Magnetic moments of Cs2MnCoF6 (P4/mmm)

The starting structure is that of KMnF3 (P4/mbm), with the Mn on one of its sites replaced by Co, and K replaced by Cs.

VASP relaxed the atoms and the lattice in PBE+U, with PBE PAW potentials (F, Mn_pv, Co, Cs_sv), a 520 eV cutoff, Gaussian smearing of 0.05 eV, U = 3.9 eV on Mn d, U = 3.32 eV on Co d and 4×4×3 k-points along the computed cell's own vectors. r2SCAN was run once at that geometry, with no U, from the same starting spins. The spins are collinear and spin–orbit coupling is left out, so no moment has an orbital part. An atom's moment is the part within a sphere round it, so the atoms' moments needn't add up to the cell's. In a test, such moments on V to Ni lay typically 0.2 to 0.4 μB from measured ordered moments. In a test, a search of spin orders like the one below ended with antiparallel spins for three in four known antiferromagnets, and with parallel ones for seven in eight ferromagnets.

Computing times, on virtual CPUs of a shared Intel Xeon server
Method | k-points | Work | Runs | Total CPU time
PBE+U (VASP) | 4×4×3 | 1 cell of 20 atoms, relaxed | 12 | 12 h
r2SCAN (VASP) | 4×4×3 | 1 cell of 20 atoms, fixed geometry | 1 | 4 h
A total includes any relaxation, mostly from another method's geometry, and further runs for band edges, spin states, other properties or references, whose cells and meshes can differ.

The PBE+U formation energy is against the pure elements, each relaxed by the same method but with no U on Mn or Co. It includes the fitted corrections of Wang et al. (2021) that the Materials Project uses: −0.462 eV for each F, −1.668 eV for each Mn and −1.638 eV for each Co. In a test on known compounds, such values lay typically 0.05 eV per atom from measured enthalpies, and over 0.18 in one case of ten. It doesn't show whether the crystal is stable against other compounds.

The crystal is tetragonal (P4/mmm). Its 20-atom cell in extended XYZ format, in Å:
20
Lattice="6.148 0 0 0 6.148 0 0 0 8.6663" pbc="T T T"
F 1.539 1.529 4.326
F 1.539 4.603 8.659
F 0.002 6.14 2.24
F 0.002 6.14 6.411
F 4.613 1.529 8.659
F 1.539 1.529 8.659
F 1.539 4.603 4.326
F 4.613 4.603 4.326
F 4.613 1.529 4.326
F 3.076 3.066 2.24
F 4.613 4.603 8.659
F 3.076 3.066 6.411
Mn 0.002 6.14 8.659
Mn 3.076 3.066 8.659
Co 3.076 3.066 4.326
Co 0.002 6.14 4.326
Cs 0.002 3.066 2.203
Cs 3.076 6.14 6.448
Cs 0.002 3.066 6.448
Cs 3.076 6.14 2.203

Spin moments in μB, in the same order of atoms:
PBE+U: −0.04 0.03 −0.01 −0.01 0.03 0.03 −0.04 −0.04 −0.04 −0.01 0.03 −0.01 4.68 4.68 −2.80 −2.80 0.00 0.00 0.00 0.00
r2SCAN: −0.06 0.05 −0.02 −0.02 0.05 0.05 −0.06 −0.06 −0.06 −0.02 0.05 −0.02 4.63 4.63 −2.75 −2.75 0.00 0.00 0.00 0.00

Net spin moment of the 20-atom cell: PBE+U gives 4.00 μB, r2SCAN gives 4.00 μB
Formation energy: PBE+U gives −2.798 eV/atom
Volume: PBE+U gives 16.38 Å³ per atom

In PBE+U the state given has antiparallel spins that don't cancel, and a gap at the computed k-points. Its spins started with sizes of 5 μB on Mn and 4 μB on Co. The crystal was first relaxed from a start with parallel spins, and two other patterns of signs were then tried at that geometry. The lower lay 10 meV per atom of Co or Mn below the first state, so it was relaxed in its turn and was taken further. The first had parallel spins, with a net moment of 16.00 μB for this cell. An order that wasn't tried may lie lower. While the symmetry was kept, the lowest of these states had partly filled d levels and no gap. So it was relaxed again with no symmetry, which lets the d orbitals fill otherwise. That lowered it by 86 meV per atom, and gave the structure and values here. The orders weren't compared again. Any distortions of under 0.02 Å were then averaged out. The crystal started in the space group P4/mbm and ended in P4/mmm. That change may belong to this one state at 0 K, and need not be seen in a sample.